Orthorhombic In2ScN3 from first principles

In2ScN3 was derived from In2GaN3 (Cmc21; itself made from InN by substitution) by replacing Ga by Al, then replacing Al by Sc.

We optimised the atoms and lattice with plane-wave PBE, keeping the symmetry. We then ran the hybrid HSEsol on the result. For comparison we relaxed it with the machine-learned potential MACE-MPA-0.

Computing times, on virtual CPUs of a shared Intel Xeon (Granite Rapids) server
Method | k-points | One run
PBE | 7×4×7 | 2.3 min on 1 CPU
HSEsol | 4×3×4 | 2.1 min on 4 CPUs
MACE-MPA-0 | n/a | under 1 s on 1 CPU
One run is the wall time to compute the 12-atom cell from scratch, at fixed geometry with those k-points, plus any analysis of its bands, orbitals and charges, which differs between methods.

In PBE, the valence edge lies off the points of symmetry and was only roughly located, which at times puts the hole mass 10% or more off.

The crystal is orthorhombic (Cmc21). Its primitive cell in extended XYZ format, in Å:
12
Lattice="3.5698 0 0 0 0 5.6609 1.7849 -9.2156 0" pbc="T T T"
N 1.785 -1.99 2.2
N 3.57 -0.947 4.933
N 1.785 -8.268 2.102
N 3.57 -7.225 5.03
N 3.57 -5.144 2.178
N 1.785 -4.072 5.008
Sc 3.57 -1.035 2.812
Sc 1.785 -8.181 5.643
In 1.785 -1.994 5.659
In 3.57 -7.221 2.829
In 3.57 -5.133 5.654
In 1.785 -4.083 2.823

Sc has 4 N at 2.11 to 2.12 Å; In has 4 N at 2.17 to 2.20 Å.

At 0 K, PBE finds no imaginary vibration at the zone centre.

Band gap (eV): PBE gives 1.00, HSEsol gives 1.84
Formation energy (eV/atom): PBE gives −0.461, MACE-MPA-0 gives −0.531
Volume per atom (Å³): PBE gives 15.52, MACE-MPA-0 gives 15.57
Bulk modulus (GPa): PBE gives 128, MACE-MPA-0 gives 113
Harmonic-mean electron mass (m_e): PBE gives 0.231
Harmonic-mean hole mass (m_e): PBE gives 1.45
Shear modulus (GPa): PBE gives 49, MACE-MPA-0 gives 46

In PBE the gap is nearly direct; the valence edge is mainly N p; the conduction edge is mainly N s and In s.